Relaxed structures: PdGa4Al

In PdGa4Al, one Pd atom in 4 was replaced by Ni or In. All runs used one cell of 24 atoms, in which the atoms and the lattice relaxed.

PdGa4Al (I4/mcm), relaxed in PBEsol:
{"group": "I4/mcm", "cell": {"a": 6.348, "c": 9.93}, "sites": [["Al", "4c", 0, 0, 0], ["Ga", "16l", 0.1465, 0.3535, 0.1379], ["Pd", "4a", 0, 0, 0.25]]}

PdGa4Al (I4/mcm), relaxed in HSE06:
{"group": "I4/mcm", "cell": {"a": 6.424, "c": 9.908}, "sites": [["Al", "4c", 0, 0, 0], ["Ga", "16l", 0.1467, 0.3533, 0.1388], ["Pd", "4a", 0, 0, 0.25]]}

PdGa4Al (I4/mcm), relaxed in HSE12:
{"group": "I4/mcm", "cell": {"a": 6.415, "c": 9.879}, "sites": [["Al", "4c", 0, 0, 0], ["Ga", "16l", 0.1467, 0.3533, 0.1391], ["Pd", "4a", 0, 0, 0.25]]}

Ni substituting for Pd in PdGa4Al (I4/mcm), 1 in 4, relaxed in r2SCAN:
{"group": "P422", "cell": {"a": 6.352, "c": 9.836}, "sites": [["Al", "2g", 0, 0, 0.2546], ["Al", "2h", 0.5, 0.5, 0.2508], ["Ga", "8p", 0.1436, 0.3447, 0.6078], ["Ga", "8p", 0.1442, 0.3539, 0.8865], ["Ni", "1b", 0, 0, 0.5], ["Pd", "1a", 0, 0, 0], ["Pd", "1c", 0.5, 0.5, 0], ["Pd", "1d", 0.5, 0.5, 0.5]]}

Ni substituting for Pd in PdGa4Al (I4/mcm), 1 in 4, relaxed in PBEsol:
{"group": "P422", "cell": {"a": 6.311, "c": 9.865}, "sites": [["Al", "2g", 0, 0, 0.2546], ["Al", "2h", 0.5, 0.5, 0.2509], ["Ga", "8p", 0.1438, 0.3447, 0.6085], ["Ga", "8p", 0.1452, 0.3531, 0.8863], ["Ni", "1b", 0, 0, 0.5], ["Pd", "1a", 0, 0, 0], ["Pd", "1c", 0.5, 0.5, 0], ["Pd", "1d", 0.5, 0.5, 0.5]]}

Ni substituting for Pd in PdGa4Al (I4/mcm), 1 in 4, relaxed in HSE06:
{"group": "P422", "cell": {"a": 6.381, "c": 9.854}, "sites": [["Al", "2g", 0, 0, 0.2548], ["Al", "2h", 0.5, 0.5, 0.2507], ["Ga", "8p", 0.1447, 0.3445, 0.6078], ["Ga", "8p", 0.1449, 0.3531, 0.887], ["Ni", "1b", 0, 0, 0.5], ["Pd", "1a", 0, 0, 0], ["Pd", "1c", 0.5, 0.5, 0], ["Pd", "1d", 0.5, 0.5, 0.5]]}

Ni substituting for Pd in PdGa4Al (I4/mcm), 1 in 4, relaxed in HSE12:
{"group": "P422", "cell": {"a": 6.37, "c": 9.831}, "sites": [["Al", "2g", 0, 0, 0.2549], ["Al", "2h", 0.5, 0.5, 0.2507], ["Ga", "8p", 0.1447, 0.3532, 0.8871], ["Ga", "8p", 0.145, 0.3444, 0.6075], ["Ni", "1b", 0, 0, 0.5], ["Pd", "1a", 0, 0, 0], ["Pd", "1c", 0.5, 0.5, 0], ["Pd", "1d", 0.5, 0.5, 0.5]]}

In substituting for Pd in PdGa4Al (I4/mcm), 1 in 4, relaxed in r2SCAN:
{"group": "P422", "cell": {"a": 6.409, "c": 10.284}, "sites": [["Al", "2g", 0, 0, 0.2397], ["Al", "2h", 0.5, 0.5, 0.2438], ["Ga", "8p", 0.1474, 0.3563, 0.8929], ["Ga", "8p", 0.1549, 0.3722, 0.624], ["In", "1b", 0, 0, 0.5], ["Pd", "1a", 0, 0, 0], ["Pd", "1c", 0.5, 0.5, 0], ["Pd", "1d", 0.5, 0.5, 0.5]]}

In substituting for Pd in PdGa4Al (I4/mcm), 1 in 4, relaxed in PBEsol:
{"group": "P422", "cell": {"a": 6.38, "c": 10.269}, "sites": [["Al", "2g", 0, 0, 0.2399], ["Al", "2h", 0.5, 0.5, 0.2438], ["Ga", "8p", 0.1476, 0.3558, 0.8925], ["Ga", "8p", 0.1552, 0.3709, 0.6227], ["In", "1b", 0, 0, 0.5], ["Pd", "1a", 0, 0, 0], ["Pd", "1c", 0.5, 0.5, 0], ["Pd", "1d", 0.5, 0.5, 0.5]]}

In substituting for Pd in PdGa4Al (I4/mcm), 1 in 4, relaxed in HSE06:
{"group": "P422", "cell": {"a": 6.442, "c": 10.318}, "sites": [["Al", "2g", 0, 0, 0.239], ["Al", "2h", 0.5, 0.5, 0.2433], ["Ga", "8p", 0.1481, 0.3557, 0.893], ["Ga", "8p", 0.1557, 0.3713, 0.6225], ["In", "1b", 0, 0, 0.5], ["Pd", "1a", 0, 0, 0], ["Pd", "1c", 0.5, 0.5, 0], ["Pd", "1d", 0.5, 0.5, 0.5]]}

In substituting for Pd in PdGa4Al (I4/mcm), 1 in 4, relaxed in HSE12:
{"group": "P422", "cell": {"a": 6.429, "c": 10.297}, "sites": [["Al", "2g", 0, 0, 0.239], ["Al", "2h", 0.5, 0.5, 0.2432], ["Ga", "8p", 0.1482, 0.3557, 0.8931], ["Ga", "8p", 0.1557, 0.3713, 0.6224], ["In", "1b", 0, 0, 0.5], ["Pd", "1a", 0, 0, 0], ["Pd", "1c", 0.5, 0.5, 0], ["Pd", "1d", 0.5, 0.5, 0.5]]}
